Relaxed structures: ZrTiSi2

In ZrTiSi2, every Ti atom was replaced by V, Mo, Hf or Ta. Each began in the structure of ZrTiSi2, and the atoms and the lattice relaxed within its symmetry.

ZrHfSi2 (Pmmm), unstable to distortion according to a learned potential, relaxed in PBE (VASP):
{"group": "Pmmm", "cell": {"a": 3.807, "b": 3.906, "c": 4.839}, "sites": [["Hf", "1e", 0, 0.5, 0], ["Si", "1b", 0.5, 0, 0], ["Si", "1h", 0.5, 0.5, 0.5], ["Zr", "1c", 0, 0, 0.5]]}

ZrTaSi2 (Pmmm), unstable to distortion according to a learned potential, relaxed in PBE (VASP):
{"group": "Pmmm", "cell": {"a": 3.743, "b": 3.802, "c": 4.768}, "sites": [["Si", "1f", 0.5, 0.5, 0], ["Si", "1g", 0, 0.5, 0.5], ["Ta", "1d", 0.5, 0, 0.5], ["Zr", "1a", 0, 0, 0]]}

ZrHfSi2 (Pmmm), held on the lattice of ZrTiSi2, relaxed in PBE (VASP):
{"group": "Pmmm", "cell": {"a": 3.793, "b": 3.884, "c": 4.44}, "sites": [["Hf", "1d", 0.5, 0, 0.5], ["Si", "1f", 0.5, 0.5, 0], ["Si", "1g", 0, 0.5, 0.5], ["Zr", "1a", 0, 0, 0]]}
